Relaxed structures: TaGe2

In TaGe2, every Ge atom was replaced by Al, Si or As. Each began in the structure of TaGe2, and the atoms and the lattice relaxed within its symmetry.

TaGe2 (P4/nmm), relaxed in WC (Quantum ESPRESSO):
{"group": "P4/nmm", "origin": 2, "cell": {"a": 3.536, "c": 8.024}, "sites": [["Ge", "2a", 0.25, 0.75, 0], ["Ge", "2c", 0.25, 0.25, 0.3987], ["Ta", "2c", 0.25, 0.25, 0.7425]]}

TaGe2 (P4/nmm), relaxed in r2SCAN+SOC (our DFT code):
{"group": "P4/nmm", "origin": 2, "cell": {"a": 3.544, "c": 8.067}, "sites": [["Ge", "2a", 0.25, 0.75, 0], ["Ge", "2c", 0.25, 0.25, 0.4006], ["Ta", "2c", 0.25, 0.25, 0.743]]}

TaGe2 (P4/nmm), relaxed in mBEEF (VASP):
{"group": "P4/nmm", "origin": 2, "cell": {"a": 3.509, "c": 8.001}, "sites": [["Ge", "2a", 0.25, 0.75, 0], ["Ge", "2c", 0.25, 0.25, 0.4008], ["Ta", "2c", 0.25, 0.25, 0.7441]]}

TaAl2 (P4/nmm), unstable to distortion according to a learned potential, relaxed in r2SCAN (our DFT code):
{"group": "P4/nmm", "origin": 2, "cell": {"a": 3.396, "c": 9.098}, "sites": [["Al", "2a", 0.25, 0.75, 0], ["Al", "2c", 0.25, 0.25, 0.4235], ["Ta", "2c", 0.25, 0.25, 0.7544]]}

TaAl2 (P4/nmm), unstable to distortion according to a learned potential, relaxed in PBEsol (our DFT code):
{"group": "P4/nmm", "origin": 2, "cell": {"a": 3.394, "c": 9.034}, "sites": [["Al", "2a", 0.25, 0.75, 0], ["Al", "2c", 0.25, 0.25, 0.4214], ["Ta", "2c", 0.25, 0.25, 0.7537]]}

TaAl2 (P4/nmm), unstable to distortion according to a learned potential, relaxed in WC (Quantum ESPRESSO):
{"group": "P4/nmm", "origin": 2, "cell": {"a": 3.399, "c": 9.021}, "sites": [["Al", "2a", 0.25, 0.75, 0], ["Al", "2c", 0.25, 0.25, 0.4214], ["Ta", "2c", 0.25, 0.25, 0.7533]]}

TaAl2 (P4/nmm), unstable to distortion according to a learned potential, relaxed in r2SCAN+SOC (our DFT code):
{"group": "P4/nmm", "origin": 2, "cell": {"a": 3.398, "c": 9.084}, "sites": [["Al", "2a", 0.25, 0.75, 0], ["Al", "2c", 0.25, 0.25, 0.4234], ["Ta", "2c", 0.25, 0.25, 0.7542]]}

TaAl2 (P4/nmm), unstable to distortion according to a learned potential, relaxed in mBEEF (VASP):
{"group": "P4/nmm", "origin": 2, "cell": {"a": 3.388, "c": 8.985}, "sites": [["Al", "2a", 0.25, 0.75, 0], ["Al", "2c", 0.25, 0.25, 0.422], ["Ta", "2c", 0.25, 0.25, 0.7543]]}

TaSi2 (P4/nmm), relaxed in r2SCAN (our DFT code):
{"group": "P4/nmm", "origin": 2, "cell": {"a": 3.375, "c": 8.085}, "sites": [["Si", "2a", 0.25, 0.75, 0], ["Si", "2c", 0.25, 0.25, 0.4179], ["Ta", "2c", 0.25, 0.25, 0.748]]}

TaSi2 (P4/nmm), relaxed in PBEsol (our DFT code):
{"group": "P4/nmm", "origin": 2, "cell": {"a": 3.363, "c": 8.056}, "sites": [["Si", "2a", 0.25, 0.75, 0], ["Si", "2c", 0.25, 0.25, 0.4165], ["Ta", "2c", 0.25, 0.25, 0.7478]]}

TaSi2 (P4/nmm), relaxed in WC (Quantum ESPRESSO):
{"group": "P4/nmm", "origin": 2, "cell": {"a": 3.373, "c": 8.063}, "sites": [["Si", "2a", 0.25, 0.75, 0], ["Si", "2c", 0.25, 0.25, 0.4158], ["Ta", "2c", 0.25, 0.25, 0.7475]]}

TaSi2 (P4/nmm), relaxed in r2SCAN+SOC (our DFT code):
{"group": "P4/nmm", "origin": 2, "cell": {"a": 3.375, "c": 8.081}, "sites": [["Si", "2a", 0.25, 0.75, 0], ["Si", "2c", 0.25, 0.25, 0.4178], ["Ta", "2c", 0.25, 0.25, 0.7479]]}

TaSi2 (P4/nmm), relaxed in mBEEF (VASP):
{"group": "P4/nmm", "origin": 2, "cell": {"a": 3.357, "c": 8.007}, "sites": [["Si", "2a", 0.25, 0.75, 0], ["Si", "2c", 0.25, 0.25, 0.416], ["Ta", "2c", 0.25, 0.25, 0.7474]]}

TaAs2 (P4/nmm), relaxed in PBEsol (our DFT code):
{"group": "P4/nmm", "origin": 2, "cell": {"a": 3.689, "c": 7.629}, "sites": [["As", "2a", 0.25, 0.75, 0], ["As", "2c", 0.25, 0.25, 0.383], ["Ta", "2c", 0.25, 0.25, 0.7428]]}

TaAs2 (P4/nmm), relaxed in WC (Quantum ESPRESSO):
{"group": "P4/nmm", "origin": 2, "cell": {"a": 3.707, "c": 7.645}, "sites": [["As", "2a", 0.25, 0.75, 0], ["As", "2c", 0.25, 0.25, 0.3828], ["Ta", "2c", 0.25, 0.25, 0.7421]]}

TaAs2 (P4/nmm), relaxed in r2SCAN+SOC (our DFT code):
{"group": "P4/nmm", "origin": 2, "cell": {"a": 3.73, "c": 7.629}, "sites": [["As", "2a", 0.25, 0.75, 0], ["As", "2c", 0.25, 0.25, 0.3822], ["Ta", "2c", 0.25, 0.25, 0.7429]]}

TaAs2 (P4/nmm), relaxed in mBEEF (VASP):
{"group": "P4/nmm", "origin": 2, "cell": {"a": 3.681, "c": 7.582}, "sites": [["As", "2a", 0.25, 0.75, 0], ["As", "2c", 0.25, 0.25, 0.3836], ["Ta", "2c", 0.25, 0.25, 0.7437]]}

TaSi2 (P4/nmm), held on the lattice of TaGe2, relaxed in r2SCAN (our DFT code):
{"group": "P4/nmm", "origin": 2, "cell": {"a": 3.546, "c": 8.064}, "sites": [["Si", "2a", 0.25, 0.75, 0], ["Si", "2c", 0.25, 0.25, 0.4123], ["Ta", "2c", 0.25, 0.25, 0.7478]]}

TaSi2 (P4/nmm), held on the lattice of TaGe2, relaxed in PBEsol (our DFT code):
{"group": "P4/nmm", "origin": 2, "cell": {"a": 3.529, "c": 8.02}, "sites": [["Si", "2a", 0.25, 0.75, 0], ["Si", "2c", 0.25, 0.25, 0.409], ["Ta", "2c", 0.25, 0.25, 0.7469]]}

TaSi2 (P4/nmm), held on the lattice of TaGe2, relaxed in WC (Quantum ESPRESSO):
{"group": "P4/nmm", "origin": 2, "cell": {"a": 3.536, "c": 8.023}, "sites": [["Si", "2a", 0.25, 0.75, 0], ["Si", "2c", 0.25, 0.25, 0.4082], ["Ta", "2c", 0.25, 0.25, 0.7466]]}

TaSi2 (P4/nmm), held on the lattice of TaGe2, relaxed in r2SCAN+SOC (our DFT code):
{"group": "P4/nmm", "origin": 2, "cell": {"a": 3.544, "c": 8.068}, "sites": [["Si", "2a", 0.25, 0.75, 0], ["Si", "2c", 0.25, 0.25, 0.4129], ["Ta", "2c", 0.25, 0.25, 0.748]]}

TaSi2 (P4/nmm), held on the lattice of TaGe2, relaxed in mBEEF (VASP):
{"group": "P4/nmm", "origin": 2, "cell": {"a": 3.498, "c": 8.056}, "sites": [["Si", "2a", 0.25, 0.75, 0], ["Si", "2c", 0.25, 0.25, 0.4127], ["Ta", "2c", 0.25, 0.25, 0.7474]]}
